Relaxed structures: YRe4Si2

Films of YRe4Si2 with (001) faces were cut to different thicknesses. Each has the bulk's composition, and bare surfaces. The in-plane lattice was held at the bulk's, and all atoms relaxed.

The (001) surface of YRe4Si2 (P42/mnm), 4.1 Å film, relaxed in r2SCAN:
14
Lattice="7.3579 0 0 0 7.3579 0 0 0 15.0543" pbc="T T F"
Si 6.006 1.352 6.366
Y 3.679 3.679 6.431
Si 1.352 6.006 6.366
Re 2.486 0.736 6.672
Re 0.736 2.486 6.672
Re 6.622 4.871 6.672
Re 4.871 6.622 6.672
Re 4.415 1.193 8.382
Re 6.165 2.943 8.382
Re 1.193 4.415 8.382
Re 2.943 6.165 8.382
Y 0 0 8.623
Si 2.327 2.327 8.688
Si 5.031 5.031 8.688

The (001) surface of YRe4Si2 (P42/mnm), 4.1 Å film, relaxed in PBEsol:
14
Lattice="7.3293 0 0 0 7.3293 0 0 0 15.0543" pbc="T T F"
Si 5.983 1.346 6.34
Si 1.346 5.983 6.34
Y 3.665 3.665 6.468
Re 2.477 0.742 6.687
Re 0.742 2.477 6.687
Re 6.588 4.852 6.687
Re 4.852 6.588 6.687
Re 4.406 1.188 8.367
Re 6.142 2.923 8.367
Re 1.188 4.406 8.367
Re 2.923 6.142 8.367
Y 0 0 8.586
Si 2.318 2.318 8.714
Si 5.011 5.011 8.714

The (001) surface of YRe4Si2 (P42/mnm), 6.2 Å film, relaxed in r2SCAN:
21
Lattice="7.3579 0 0 0 7.3579 0 0 0 17.1085" pbc="T T F"
Si 5.917 1.441 6.392
Si 1.441 5.917 6.392
Re 2.576 0.647 6.561
Re 0.647 2.576 6.561
Y 3.679 3.679 6.592
Re 6.711 4.782 6.561
Re 4.782 6.711 6.561
Y 0 0 8.554
Re 4.43 1.136 8.554
Si 2.106 2.106 8.554
Re 6.222 2.928 8.554
Re 1.136 4.43 8.554
Si 5.252 5.252 8.554
Re 2.928 6.222 8.554
Re 2.576 0.647 10.547
Re 0.647 2.576 10.547
Y 3.679 3.679 10.517
Re 6.711 4.782 10.547
Re 4.782 6.711 10.547
Si 5.917 1.441 10.716
Si 1.441 5.917 10.716

The (001) surface of YRe4Si2 (P42/mnm), 6.2 Å film, relaxed in PBEsol:
21
Lattice="7.3293 0 0 0 7.3293 0 0 0 17.1085" pbc="T T F"
Si 5.893 1.436 6.394
Si 1.436 5.893 6.394
Re 2.564 0.667 6.569
Re 0.667 2.564 6.569
Y 3.665 3.665 6.615
Re 6.663 4.765 6.569
Re 4.765 6.663 6.569
Y 0 0 8.554
Re 4.411 1.128 8.554
Si 2.101 2.101 8.554
Re 6.201 2.919 8.554
Re 1.128 4.411 8.554
Si 5.229 5.229 8.554
Re 2.919 6.201 8.554
Re 2.564 0.667 10.539
Re 0.667 2.564 10.539
Y 3.665 3.665 10.494
Re 6.663 4.765 10.539
Re 4.765 6.663 10.539
Si 5.893 1.436 10.715
Si 1.436 5.893 10.715

The (001) surface of YRe4Si2 (P42/mnm), 8.2 Å film, relaxed in r2SCAN:
28
Lattice="7.3579 0 0 0 7.3579 0 0 0 19.1628" pbc="T T F"
Si 5.915 1.443 6.421
Si 1.443 5.915 6.421
Re 2.583 0.627 6.556
Re 0.627 2.583 6.556
Y 3.679 3.679 6.638
Re 6.731 4.775 6.556
Re 4.775 6.731 6.556
Re 4.394 1.13 8.546
Si 2.112 2.112 8.534
Re 6.228 2.964 8.546
Re 1.13 4.394 8.546
Si 5.246 5.246 8.534
Re 2.964 6.228 8.546
Y 0 0 8.61
Re 2.549 0.715 10.617
Si 5.791 1.567 10.629
Re 0.715 2.549 10.617
Y 3.679 3.679 10.552
Re 6.643 4.809 10.617
Si 1.567 5.791 10.629
Re 4.809 6.643 10.617
Y 0 0 12.525
Re 4.306 1.096 12.606
Re 6.262 3.052 12.606
Re 1.096 4.306 12.606
Re 3.052 6.262 12.606
Si 2.236 2.236 12.742
Si 5.122 5.122 12.742

The (001) surface of YRe4Si2 (P42/mnm), 8.2 Å film, relaxed in PBEsol:
28
Lattice="7.3293 0 0 0 7.3293 0 0 0 19.1628" pbc="T T F"
Si 5.889 1.44 6.425
Si 1.44 5.889 6.425
Re 2.574 0.643 6.569
Re 0.643 2.574 6.569
Re 6.686 4.755 6.569
Re 4.755 6.686 6.569
Y 3.665 3.665 6.681
Re 4.377 1.122 8.548
Si 2.104 2.104 8.549
Re 6.208 2.953 8.548
Re 1.122 4.377 8.548
Si 5.225 5.225 8.549
Re 2.953 6.208 8.548
Y 0 0 8.608
Re 2.543 0.712 10.615
Si 5.769 1.56 10.614
Re 0.712 2.543 10.615
Y 3.665 3.665 10.555
Re 6.617 4.786 10.615
Si 1.56 5.769 10.614
Re 4.786 6.617 10.615
Y 0 0 12.481
Re 4.308 1.091 12.593
Re 6.239 3.022 12.593
Re 1.091 4.308 12.593
Re 3.022 6.239 12.593
Si 2.225 2.225 12.738
Si 5.105 5.105 12.738

The (001) surface of YRe4Si2 (P42/mnm), 10.3 Å film, relaxed in r2SCAN:
35
Lattice="7.3579 0 0 0 7.3579 0 0 0 21.2171" pbc="T T F"
Si 5.913 1.444 6.391
Si 1.444 5.913 6.391
Re 2.566 0.626 6.562
Re 0.626 2.566 6.562
Re 6.732 4.792 6.562
Re 4.792 6.732 6.562
Y 3.679 3.679 6.652
Re 4.403 1.139 8.54
Si 2.116 2.116 8.546
Re 6.219 2.955 8.54
Re 1.139 4.403 8.54
Si 5.242 5.242 8.546
Re 2.955 6.219 8.54
Y 0 0 8.581
Re 2.537 0.688 10.609
Si 5.817 1.541 10.609
Re 0.688 2.537 10.609
Y 3.679 3.679 10.609
Re 6.67 4.821 10.609
Si 1.541 5.817 10.609
Re 4.821 6.67 10.609
Y 0 0 12.636
Re 4.403 1.139 12.677
Si 2.116 2.116 12.671
Re 6.219 2.955 12.677
Re 1.139 4.403 12.677
Si 5.242 5.242 12.671
Re 2.955 6.219 12.677
Y 3.679 3.679 14.565
Re 2.566 0.626 14.655
Re 0.626 2.566 14.655
Re 6.732 4.792 14.655
Re 4.792 6.732 14.655
Si 5.913 1.444 14.827
Si 1.444 5.913 14.827

The (001) surface of YRe4Si2 (P42/mnm), 10.3 Å film, relaxed in PBEsol:
35
Lattice="7.3293 0 0 0 7.3293 0 0 0 21.2171" pbc="T T F"
Si 5.89 1.439 6.399
Si 1.439 5.89 6.399
Re 2.556 0.642 6.581
Re 0.642 2.556 6.581
Re 6.687 4.773 6.581
Re 4.773 6.687 6.581
Y 3.665 3.665 6.697
Re 4.386 1.13 8.546
Re 6.199 2.943 8.546
Re 1.13 4.386 8.546
Re 2.943 6.199 8.546
Y 0 0 8.588
Si 2.109 2.109 8.564
Si 5.22 5.22 8.564
Re 2.533 0.684 10.609
Si 5.795 1.534 10.609
Re 0.684 2.533 10.609
Y 3.665 3.665 10.609
Re 6.645 4.796 10.609
Si 1.534 5.795 10.609
Re 4.796 6.645 10.609
Y 0 0 12.629
Re 4.386 1.13 12.671
Si 2.109 2.109 12.653
Re 6.199 2.943 12.671
Re 1.13 4.386 12.671
Si 5.22 5.22 12.653
Re 2.943 6.199 12.671
Y 3.665 3.665 14.52
Re 2.556 0.642 14.637
Re 0.642 2.556 14.637
Re 6.687 4.773 14.637
Re 4.773 6.687 14.637
Si 5.89 1.439 14.818
Si 1.439 5.89 14.818
